Au4TiCu (Amm2)

This crystal was built from Au2Cu (I4/mmm) by rearranging the Cu and Au atoms into a pattern of space group Cmcm, then making a 1 + 1 superlattice of Cu and Ti (001) planes ({110} on the underlying tetragonal axes).

Method
VASP relaxed the cell in PBEsol, with PBE PAW potentials (Ti_sv, Cu, Au), a 500 eV cutoff, Gaussian smearing of 0.1 eV. That geometry also served for r2SCAN (VASP). A copy was also relaxed with the machine-learned potential SevenNet-l3i5.

Computing times, on virtual CPUs of a shared Intel Xeon server
Method | k-points | One run
PBEsol (VASP) | 10×9×10 | not given
r2SCAN (VASP) | 10×9×10 | not given
mBEEF (VASP) | 10×9×10 | not given
SevenNet-l3i5 | n/a | under 1 s on 1 CPU
PBEsol+DMFT (w2dynamics) | 10×8×10 | 9.2 min on 8 CPUs
One run is the wall time to compute the 6-atom cell from scratch, at fixed geometry with those k-points, plus any analysis of its bands, orbitals and charges, which differs between methods. DMFT's k-points and times are for primitive cells, which can have fewer atoms, and one run covers its bands and all the iterations of its loop.

The density of states is a broadened average over interpolated bands, and can be 20% or more from the value at the Fermi level itself. Bulk Au4TiCu (1 + 1 superlattice) was computed with parallel spins. At its relaxed geometry under PBEsol, one antiparallel start ends within 15 meV per magnetic atom, so the true order is left open.

Structure
The crystal is orthorhombic (Amm2). Its primitive cell in POSCAR format:
Au4TiCu
1.0
-3.9619 0 0
0 0 -3.9655
1.9809 -6.0652 0
Au Ti Cu
4 1 1
Direct
0.9987 0 0.9974
0.5009 0.5 0.0018
0.1724 0.5 0.3448
0.3284 0 0.6568
0.6675 0 0.335
0.8321 0.5 0.6642

Properties
Property | Method and value
Formation energy (eV/atom) | PBEsol gives −0.170, SevenNet-l3i5 gives −0.194
Spin moment per atom (μB) | PBEsol gives 0.10, r2SCAN gives 0.15
Volume per atom (Å³) | PBEsol gives 15.88, SevenNet-l3i5 gives 16.91
Bulk modulus (GPa) | SevenNet-l3i5 gives 127
Density of states within 0.4 eV of E_F (states/eV per atom) | PBEsol gives 0.72, r2SCAN gives 0.57

It has no band gap in PBEsol, and the states at the Fermi level are mainly Ti d and Au d. Dynamical mean-field theory (PBEsol+DMFT in w2dynamics; U = 3.7 eV and J = 0.57 eV on Ti d) describes the paramagnet at 600 K. Such results depend on U and J. The paramagnet is a metal whose quasiparticles are damped, so its mass enhancement is rough. It has a mass enhancement of 1.5 and no large unscreened d moment.

Stability
At 0 K, SevenNet-l3i5 finds no imaginary vibration in a supercell of 48 atoms.